Relaxed structures: CaSnO3

In CaSnO3, one Ca atom in 6 was replaced by Sr, Ba or Hf. All runs used one cell of 30 atoms, in which the atoms and the lattice relaxed.

Sr substituting for Ca in CaSnO3 (R-3), 1 in 6, relaxed in HSE06 (VASP):
30
Lattice="-2.7598 4.7802 0 2.7598 4.7802 0 0 0 -15.4867" pbc="T T T"
Sn 0 3.187 -15.273
O -0.688 4.867 -14.284
O 1.649 6.531 -14.284
O -0.961 7.723 -14.284
Ca 0 0 -13.294
Ca 0 6.374 -12.421
O 0.67 1.502 -11.471
O -1.794 3.449 -11.471
O 1.124 4.609 -11.471
Sn 0 3.187 -10.497
Sn 0 0 -10.123
O -0.666 1.686 -9.161
O 1.633 3.36 -9.161
O -0.967 4.514 -9.161
Ca 0 6.374 -8.211
Ca 0 3.187 -7.297
O 0.976 5.051 -6.374
O -1.633 6.19 -6.374
O 0.657 7.88 -6.374
Sn 0 0 -5.386
Sn 0 6.374 -5.038
O -1.104 4.938 -4.068
O 1.796 6.136 -4.068
O -0.692 8.048 -4.068
Ca 0 3.187 -3.064
Sr 0 0 -2.061
O 1.039 1.968 -1.147
O -1.575 2.896 -1.147
O 0.536 4.696 -1.147
Sn 0 6.374 -0.122

Sr substituting for Ca in CaSnO3 (R-3), 1 in 6, relaxed in PBEsol (VASP):
30
Lattice="-2.7658 4.7905 0 2.7658 4.7905 0 0 0 -15.3791" pbc="T T T"
Sn 0 3.194 -15.16
O -0.697 4.884 -14.167
O 1.65 6.535 -14.167
O -0.953 7.743 -14.167
Ca 0 0 -13.2
Ca 0 6.387 -12.334
O 0.678 1.498 -11.409
O -1.807 3.455 -11.409
O 1.129 4.628 -11.409
Sn 0 3.194 -10.434
Sn 0 0 -10.039
O -0.672 1.697 -9.076
O 1.632 3.36 -9.076
O -0.96 4.524 -9.076
Ca 0 6.387 -8.156
Ca 0 3.194 -7.242
O 0.97 5.061 -6.349
O -1.633 6.21 -6.349
O 0.663 7.89 -6.349
Sn 0 0 -5.358
Sn 0 6.387 -4.991
O -1.11 4.94 -4.02
O 1.808 6.15 -4.02
O -0.698 8.072 -4.02
Ca 0 3.194 -3.046
Sr 0 0 -2.036
O 1.04 1.982 -1.165
O -1.569 2.899 -1.165
O 0.529 4.7 -1.165
Sn 0 6.387 -0.132

Sr substituting for Ca in CaSnO3 (R-3), 1 in 6, relaxed in r2SCAN (VASP):
30
Lattice="-2.7676 4.7936 0 2.7676 4.7936 0 0 0 -15.4669" pbc="T T T"
Sn 0 3.196 -15.252
O -0.693 4.883 -14.26
O 1.653 6.546 -14.26
O -0.96 7.746 -14.26
Ca 0 0 -13.271
Ca 0 6.391 -12.409
O 0.672 1.504 -11.463
O -1.801 3.459 -11.463
O 1.129 4.623 -11.463
Sn 0 3.196 -10.486
Sn 0 0 -10.104
O -0.667 1.693 -9.14
O 1.635 3.369 -9.14
O -0.968 4.525 -9.14
Ca 0 6.391 -8.197
Ca 0 3.196 -7.288
O 0.978 5.067 -6.374
O -1.636 6.207 -6.374
O 0.658 7.9 -6.374
Sn 0 0 -5.382
Sn 0 6.391 -5.027
O -1.109 4.95 -4.054
O 1.803 6.151 -4.054
O -0.693 8.073 -4.054
Ca 0 3.196 -3.057
Sr 0 0 -2.051
O 1.046 1.984 -1.158
O -1.573 2.896 -1.158
O 0.526 4.708 -1.158
Sn 0 6.391 -0.127

Ba substituting for Ca in CaSnO3 (R-3), 1 in 6, relaxed in HSE06 (VASP):
30
Lattice="-2.7682 4.7947 0 2.7682 4.7947 0 0 0 -15.6139" pbc="T T T"
Sn 0 3.196 -15.379
O -0.71 4.878 -14.372
O 1.667 6.536 -14.372
O -0.957 7.765 -14.372
Ca 0 0 -13.344
Ca 0 6.393 -12.486
O 0.672 1.507 -11.546
O -1.799 3.459 -11.546
O 1.127 4.623 -11.546
Sn 0 3.196 -10.57
Sn 0 0 -10.191
O -0.669 1.692 -9.243
O 1.637 3.37 -9.243
O -0.968 4.528 -9.243
Ca 0 6.393 -8.29
Ca 0 3.196 -7.358
O 0.987 5.071 -6.465
O -1.638 6.199 -6.465
O 0.651 7.908 -6.465
Sn 0 0 -5.46
Sn 0 6.393 -5.134
O -1.09 4.941 -4.169
O 1.803 6.175 -4.169
O -0.712 8.063 -4.169
Ca 0 3.196 -3.138
Ba 0 0 -1.96
O 1.135 2.116 -1.147
O -1.503 2.754 -1.147
O 0.368 4.719 -1.147
Sn 0 6.393 -0.067

Ba substituting for Ca in CaSnO3 (R-3), 1 in 6, relaxed in PBEsol (VASP):
30
Lattice="-2.7736 4.8041 0 2.7736 4.8041 0 0 0 -15.4904" pbc="T T T"
Sn 0 3.203 -15.257
O -0.719 4.893 -14.244
O 1.669 6.539 -14.244
O -0.95 7.784 -14.244
Ca 0 0 -13.238
Ca 0 6.405 -12.389
O 0.682 1.503 -11.473
O -1.813 3.462 -11.473
O 1.131 4.643 -11.473
Sn 0 3.203 -10.495
Sn 0 0 -10.096
O -0.674 1.703 -9.146
O 1.636 3.369 -9.146
O -0.962 4.536 -9.146
Ca 0 6.405 -8.223
Ca 0 3.203 -7.293
O 0.981 5.08 -6.431
O -1.638 6.219 -6.431
O 0.657 7.917 -6.431
Sn 0 0 -5.423
Sn 0 6.405 -5.078
O -1.098 4.944 -4.111
O 1.815 6.185 -4.111
O -0.717 8.087 -4.111
Ca 0 3.203 -3.113
Ba 0 0 -1.926
O 1.143 2.14 -1.175
O -1.492 2.744 -1.175
O 0.349 4.724 -1.175
Sn 0 6.405 -0.082

Ba substituting for Ca in CaSnO3 (R-3), 1 in 6, relaxed in r2SCAN (VASP):
30
Lattice="-2.7759 4.808 0 2.7759 4.808 0 0 0 -15.5874" pbc="T T T"
Sn 0 3.205 -15.354
O -0.715 4.893 -14.342
O 1.672 6.55 -14.342
O -0.957 7.789 -14.342
Ca 0 0 -13.315
Ca 0 6.411 -12.47
O 0.676 1.509 -11.534
O -1.807 3.468 -11.534
O 1.131 4.638 -11.534
Sn 0 3.205 -10.554
Sn 0 0 -10.166
O -0.669 1.7 -9.217
O 1.639 3.378 -9.217
O -0.969 4.538 -9.217
Ca 0 6.411 -8.272
Ca 0 3.205 -7.345
O 0.989 5.088 -6.463
O -1.64 6.216 -6.463
O 0.651 7.928 -6.463
Sn 0 0 -5.454
Sn 0 6.411 -5.121
O -1.095 4.953 -4.154
O 1.81 6.191 -4.154
O -0.715 8.088 -4.154
Ca 0 3.205 -3.126
Ba 0 0 -1.941
O 1.149 2.143 -1.163
O -1.495 2.741 -1.163
O 0.345 4.732 -1.163
Sn 0 6.411 -0.073

Hf substituting for Ca in CaSnO3 (R-3), 1 in 6, relaxed in HSE06 (VASP):
30
Lattice="-2.7855 4.8246 0 2.7855 4.8246 0 0 0 -15.1164" pbc="T T T"
Sn 0 3.216 -14.882
O -0.58 4.899 -13.932
O 1.618 6.697 -13.932
O -1.038 7.702 -13.932
Ca 0 0 -13.169
Ca 0 6.433 -12.208
O 0.678 1.511 -11.204
O -1.816 3.482 -11.204
O 1.138 4.656 -11.204
Sn 0 3.216 -10.293
Sn 0 0 -9.909
O -0.656 1.698 -8.907
O 1.643 3.407 -8.907
O -0.987 4.544 -8.907
Ca 0 6.433 -8.071
Ca 0 3.216 -7.16
O 0.951 5.083 -6.133
O -1.645 6.284 -6.133
O 0.694 7.931 -6.133
Sn 0 0 -5.266
Sn 0 6.433 -4.806
O -1.21 5.057 -3.824
O 1.796 6.073 -3.824
O -0.586 8.169 -3.824
Ca 0 3.216 -2.932
Hf 0 0 -2.115
O 0.241 1.68 -1.214
O -1.451 3.776 -1.214
O 1.21 4.193 -1.214
Sn 0 6.433 -0.295

Hf substituting for Ca in CaSnO3 (R-3), 1 in 6, relaxed in PBEsol (VASP):
30
Lattice="-2.7889 4.8305 0 2.7889 4.8305 0 0 0 -15.0095" pbc="T T T"
Sn 0 3.22 -14.745
O -0.601 4.917 -13.818
O 1.62 6.682 -13.818
O -1.019 7.723 -13.818
Ca 0 0 -13.073
Ca 0 6.441 -12.125
O 0.684 1.505 -11.149
O -1.828 3.486 -11.149
O 1.144 4.671 -11.149
Sn 0 3.22 -10.235
Sn 0 0 -9.831
O -0.663 1.707 -8.826
O 1.642 3.403 -8.826
O -0.979 4.551 -8.826
Ca 0 6.441 -8.017
Ca 0 3.22 -7.11
O 0.94 5.089 -6.113
O -1.641 6.302 -6.113
O 0.7 7.931 -6.113
Sn 0 0 -5.249
Sn 0 6.441 -4.763
O -1.212 5.048 -3.781
O 1.812 6.087 -3.781
O -0.6 8.187 -3.781
Ca 0 3.22 -2.904
Hf 0 0 -2.104
O 0.276 1.684 -1.201
O -1.468 3.75 -1.201
O 1.192 4.227 -1.201
Sn 0 6.441 -0.325

Hf substituting for Ca in CaSnO3 (R-3), 1 in 6, relaxed in r2SCAN (VASP):
30
Lattice="-2.7934 4.8382 0 2.7934 4.8382 0 0 0 -15.0808" pbc="T T T"
Sn 0 3.225 -14.835
O -0.58 4.919 -13.892
O 1.617 6.714 -13.892
O -1.037 7.72 -13.892
Ca 0 0 -13.138
Ca 0 6.451 -12.176
O 0.677 1.511 -11.193
O -1.823 3.496 -11.193
O 1.146 4.669 -11.193
Sn 0 3.225 -10.278
Sn 0 0 -9.885
O -0.658 1.705 -8.881
O 1.646 3.416 -8.881
O -0.988 4.556 -8.881
Ca 0 6.451 -8.046
Ca 0 3.225 -7.145
O 0.949 5.098 -6.129
O -1.646 6.305 -6.129
O 0.697 7.949 -6.129
Sn 0 0 -5.262
Sn 0 6.451 -4.789
O -1.215 5.067 -3.809
O 1.806 6.091 -3.809
O -0.591 8.195 -3.809
Ca 0 3.225 -2.927
Hf 0 0 -2.105
O 0.251 1.684 -1.203
O -1.46 3.779 -1.203
O 1.209 4.213 -1.203
Sn 0 6.451 -0.305
